Relaxed structures: Na2YAgI6

In Na2YAgI6, a fraction x of the I atoms was replaced by Br. Every composition used one cell of 10 atoms with 6 of these sites, and the atoms and the lattice relaxed.

Na2YAgI6 (R3), relaxed in WC (GPAW):
{"group": "R3", "cell": {"a": 7.798, "c": 21.646}, "sites": [["Ag", "3a", 0, 0, 0.2183], ["I", "9b", 0.0245, 0.3377, 0.3993], ["I", "9b", 0.0295, 0.6685, 0.5632], ["Na", "3a", 0, 0, 0.0012], ["Na", "3a", 0, 0, 0.484], ["Y", "3a", 0, 0, 0.8052]]}

Na2YAgI6 (R3), relaxed in SOGGA (VASP):
{"group": "R3", "cell": {"a": 7.749, "c": 21.398}, "sites": [["Ag", "3a", 0, 0, 0.2202], ["I", "9b", 0.0253, 0.3361, 0.3981], ["I", "9b", 0.0282, 0.6681, 0.5637], ["Na", "3a", 0, 0, 0.001], ["Na", "3a", 0, 0, 0.4843], ["Y", "3a", 0, 0, 0.805]]}

Na2YAgI6 (R3), relaxed in HSE06 (our DFT code):
{"group": "R3", "cell": {"a": 7.897, "c": 22.4}, "sites": [["Ag", "3a", 0, 0, 0.2172], ["I", "9b", 0.0198, 0.3422, 0.4024], ["I", "9b", 0.0319, 0.6711, 0.5615], ["Na", "3a", 0, 0, 0.4817], ["Na", "3a", 0, 0, 0.999], ["Y", "3a", 0, 0, 0.8062]]}

Na2YAgI6 (R3), relaxed in LDA (CP2K):
{"group": "R3", "cell": {"a": 7.676, "c": 20.769}, "sites": [["Ag", "3a", 0, 0, 0.2176], ["I", "9b", 0.0299, 0.6747, 0.5659], ["I", "9b", 0.0302, 0.3337, 0.3952], ["Na", "3a", 0, 0, 0.0054], ["Na", "3a", 0, 0, 0.4843], ["Y", "3a", 0, 0, 0.8053]]}

Na2YAgI5Br (P1), relaxed in r2SCAN (our DFT code):
10
Lattice="3.769 2.376 7.2403 -4.0056 2.3784 7.3655 -0.1162 -4.348 7.1776" pbc="T T T"
Y -0.085 0.014 4.243
Na -0.178 -4.212 7.157
I 0.936 -2.165 9.467
I 1.299 2.368 9.477
I -2.794 0.407 9.597
Na -0.101 0.202 11.4
Br 2.45 0.351 12.848
I -1.405 -2.136 13.044
I -1.554 2.362 13.184
Ag -0.307 0.331 17.052

Na2YAgI2Br4 (P1), relaxed in WC (GPAW):
10
Lattice="3.6438 1.6555 6.6726 -3.9131 1.753 6.7823 -0.0469 -4.6474 7.1077" pbc="T T T"
Y 0 -0.286 4.077
I -2.768 -0.527 8.856
Br 1.386 1.462 9.068
Br 1.021 -2.991 9.428
Na -0.083 -0.546 10.647
Br 2.383 -0.507 12.248
Br -1.592 1.361 12.258
I -1.183 -2.626 12.816
Na 3.344 -2.733 13.876
Ag -0.366 -1.304 15.18

Na2YAgI2Br4 (P1), relaxed in SOGGA (VASP):
10
Lattice="3.6206 1.6645 6.6235 -3.894 1.7594 6.7364 -0.0515 -4.5965 7.0393" pbc="T T T"
Y -0.003 -0.272 4.049
I -2.758 -0.499 8.783
Br 1.369 1.485 8.988
Br 1.018 -2.931 9.339
Na -0.09 -0.509 10.557
Br 2.355 -0.479 12.166
Br -1.583 1.375 12.182
I -1.191 -2.57 12.711
Na 3.33 -2.692 13.772
Ag -0.373 -1.239 15.036

Na2YAgI2Br4 (P1), relaxed in r2SCAN (our DFT code):
10
Lattice="3.6618 1.7421 6.7442 -3.9476 1.839 6.8648 -0.0571 -4.5938 7.116" pbc="T T T"
Y -0.008 -0.234 4.107
I -2.772 -0.427 8.984
Br 1.382 1.541 9.143
Br 0.954 -2.85 9.433
Na -0.072 -0.424 10.769
Br -1.58 1.546 12.337
Br 2.406 -0.401 12.371
I -1.235 -2.52 12.884
Na 3.368 -2.635 13.986
Ag -0.416 -1.111 15.267

Na2YAgI2Br4 (P1), relaxed in HSE06 (our DFT code):
10
Lattice="3.6909 1.6753 6.7945 -3.9902 1.7672 6.9224 -0.067 -4.7109 7.2503" pbc="T T T"
Y -0.022 -0.285 4.146
I -2.834 -0.555 9.093
Br 1.398 1.428 9.249
Br 0.937 -3.036 9.592
Na -0.087 -0.558 10.894
Br -1.627 1.44 12.413
Br 2.444 -0.517 12.468
I -1.222 -2.672 13.066
Na 3.39 -2.784 14.126
Ag -0.439 -1.338 15.533

Na2YAgI2Br4 (P1), relaxed in LDA (CP2K):
10
Lattice="3.5738 1.6764 6.5007 -3.8417 1.7742 6.6098 -0.0469 -4.5116 6.8769" pbc="T T T"
Y 0.011 -0.255 3.969
I -2.66 -0.42 8.587
Br 1.357 1.453 8.776
Br 0.979 -2.805 9.117
Na -0.091 -0.439 10.358
Br 2.298 -0.42 11.954
Br -1.552 1.397 11.998
I -1.204 -2.487 12.419
Na 3.293 -2.591 13.454
Ag -0.353 -1.154 14.77

Na2YAgIBr5 (P1), relaxed in HSE06 (our DFT code):
10
Lattice="3.7492 2.2979 7.1117 -3.6587 2.2687 7.0719 0.0199 -4.1919 6.9746" pbc="T T T"
Y -0.004 0.034 4.124
I 1.16 -2.046 9.115
Br -2.442 0.465 9.366
Br 1.585 2.257 9.364
Na 0.038 0.245 11.07
Br -1.208 -2.084 12.438
Br 2.525 0.314 12.641
Br -1.319 2.331 12.633
Na 0.039 4.451 14.176
Ag 0.223 0.325 16.67

Na2YAgBr6 (R3), relaxed in r2SCAN (our DFT code):
{"group": "R3", "cell": {"a": 7.18, "c": 21.072}, "sites": [["Ag", "3a", 0, 0, 0.8324], ["Br", "9b", 0.0008, 0.6913, 0.1018], ["Br", "9b", 0.0076, 0.3343, 0.9221], ["Na", "3a", 0, 0, 0.005], ["Na", "3a", 0, 0, 0.5098], ["Y", "3a", 0, 0, 0.1852]]}

Na2YAgBr6 (R3), relaxed in HSE06 (our DFT code):
{"group": "R3", "cell": {"a": 7.253, "c": 21.41}, "sites": [["Ag", "3a", 0, 0, 0.1727], ["Br", "9b", 0.0006, 0.3451, 0.4127], ["Br", "9b", 0.0301, 0.6702, 0.5627], ["Na", "3a", 0, 0, 0.4884], ["Na", "3a", 0, 0, 0.9949], ["Y", "3a", 0, 0, 0.8137]]}

Na2YAgBr6 (R3), relaxed in LDA (CP2K):
{"group": "R3", "cell": {"a": 6.934, "c": 20.386}, "sites": [["Ag", "3a", 0, 0, 0.8399], ["Br", "9b", 0.0004, 0.3401, 0.9247], ["Br", "9b", 0.0228, 0.6749, 0.7658], ["Na", "3a", 0, 0, 0.0036], ["Na", "3a", 0, 0, 0.5053], ["Y", "3a", 0, 0, 0.1837]]}
